Relaxed structures: Ni3In2Bi

Biaxial strain was applied to Ni3In2Bi in the (0001) plane. Positive strain is tensile. Indices refer to the conventional cell of the ordered crystal (P6/mmm). The atoms and the rest of the lattice relaxed, so that the only stress is the imposed one.

Ni3In2Bi (P6/mmm), relaxed in PBEsol (GPAW):
{"group": "P6/mmm", "cell": {"a": 5.269, "c": 4.313}, "sites": [["Bi", "1a", 0, 0, 0], ["In", "2d", "1/3", "2/3", 0.5], ["Ni", "3f", 0, 0.5, 0]]}

Ni3In2Bi (P6/mmm), relaxed in LDA (VASP):
{"group": "P6/mmm", "cell": {"a": 5.228, "c": 4.266}, "sites": [["Bi", "1a", 0, 0, 0], ["In", "2d", "1/3", "2/3", 0.5], ["Ni", "3f", 0, 0.5, 0]]}

Ni3In2Bi (P6/mmm), relaxed in OFR2 (VASP):
{"group": "P6/mmm", "cell": {"a": 5.28, "c": 4.323}, "sites": [["Bi", "1a", 0, 0, 0], ["In", "2d", "1/3", "2/3", 0.5], ["Ni", "3f", 0, 0.5, 0]]}

Ni3In2Bi (P6/mmm), +0.75% biaxial strain in the (0001) plane, relaxed in r2SCAN (VASP):
{"group": "P6/mmm", "cell": {"a": 5.347, "c": 4.327}, "sites": [["Bi", "1a", 0, 0, 0], ["In", "2d", "1/3", "2/3", 0.5], ["Ni", "3f", 0, 0.5, 0]]}

Ni3In2Bi (P6/mmm), +0.75% biaxial strain in the (0001) plane, relaxed in PBEsol (GPAW):
{"group": "P6/mmm", "cell": {"a": 5.309, "c": 4.29}, "sites": [["Bi", "1a", 0, 0, 0], ["In", "2d", "1/3", "2/3", 0.5], ["Ni", "3f", 0, 0.5, 0]]}

Ni3In2Bi (P6/mmm), +0.75% biaxial strain in the (0001) plane, relaxed in OFR2 (VASP):
{"group": "P6/mmm", "cell": {"a": 5.319, "c": 4.299}, "sites": [["Bi", "1a", 0, 0, 0], ["In", "2d", "1/3", "2/3", 0.5], ["Ni", "3f", 0, 0.5, 0]]}

Ni3In2Bi (P6/mmm), +1.5% biaxial strain in the (0001) plane, relaxed in r2SCAN (VASP):
{"group": "P6/mmm", "cell": {"a": 5.387, "c": 4.304}, "sites": [["Bi", "1a", 0, 0, 0], ["In", "2d", "1/3", "2/3", 0.5], ["Ni", "3f", 0, 0.5, 0]]}

Ni3In2Bi (P6/mmm), +1.5% biaxial strain in the (0001) plane, relaxed in PBEsol (GPAW):
{"group": "P6/mmm", "cell": {"a": 5.348, "c": 4.267}, "sites": [["Bi", "1a", 0, 0, 0], ["In", "2d", "1/3", "2/3", 0.5], ["Ni", "3f", 0, 0.5, 0]]}

Ni3In2Bi (P6/mmm), +1.5% biaxial strain in the (0001) plane, relaxed in OFR2 (VASP):
{"group": "P6/mmm", "cell": {"a": 5.359, "c": 4.276}, "sites": [["Bi", "1a", 0, 0, 0], ["In", "2d", "1/3", "2/3", 0.5], ["Ni", "3f", 0, 0.5, 0]]}

Ni3In2Bi (P6/mmm), +2.25% biaxial strain in the (0001) plane, relaxed in r2SCAN (VASP):
{"group": "P6/mmm", "cell": {"a": 5.426, "c": 4.28}, "sites": [["Bi", "1a", 0, 0, 0], ["In", "2d", "1/3", "2/3", 0.5], ["Ni", "3f", 0, 0.5, 0]]}

Ni3In2Bi (P6/mmm), +2.25% biaxial strain in the (0001) plane, relaxed in PBEsol (GPAW):
{"group": "P6/mmm", "cell": {"a": 5.388, "c": 4.243}, "sites": [["Bi", "1a", 0, 0, 0], ["In", "2d", "1/3", "2/3", 0.5], ["Ni", "3f", 0, 0.5, 0]]}

Ni3In2Bi (P6/mmm), +2.25% biaxial strain in the (0001) plane, relaxed in LDA (VASP):
{"group": "P6/mmm", "cell": {"a": 5.346, "c": 4.194}, "sites": [["Bi", "1a", 0, 0, 0], ["In", "2d", "1/3", "2/3", 0.5], ["Ni", "3f", 0, 0.5, 0]]}

Ni3In2Bi (P6/mmm), +2.25% biaxial strain in the (0001) plane, relaxed in OFR2 (VASP):
{"group": "P6/mmm", "cell": {"a": 5.399, "c": 4.251}, "sites": [["Bi", "1a", 0, 0, 0], ["In", "2d", "1/3", "2/3", 0.5], ["Ni", "3f", 0, 0.5, 0]]}

Ni3In2Bi (P6/mmm), +2.25% biaxial strain in the (0001) plane, other dimensions held, relaxed in r2SCAN (VASP):
{"group": "P6/mmm", "cell": {"a": 5.426, "c": 4.35}, "sites": [["Bi", "1a", 0, 0, 0], ["In", "2d", "1/3", "2/3", 0.5], ["Ni", "3f", 0, 0.5, 0]]}

Ni3In2Bi (P6/mmm), +2.25% biaxial strain in the (0001) plane, other dimensions held, relaxed in PBEsol (GPAW):
{"group": "P6/mmm", "cell": {"a": 5.388, "c": 4.313}, "sites": [["Bi", "1a", 0, 0, 0], ["In", "2d", "1/3", "2/3", 0.5], ["Ni", "3f", 0, 0.5, 0]]}

Ni3In2Bi (P6/mmm), +2.25% biaxial strain in the (0001) plane, other dimensions held, relaxed in OFR2 (VASP):
{"group": "P6/mmm", "cell": {"a": 5.399, "c": 4.323}, "sites": [["Bi", "1a", 0, 0, 0], ["In", "2d", "1/3", "2/3", 0.5], ["Ni", "3f", 0, 0.5, 0]]}
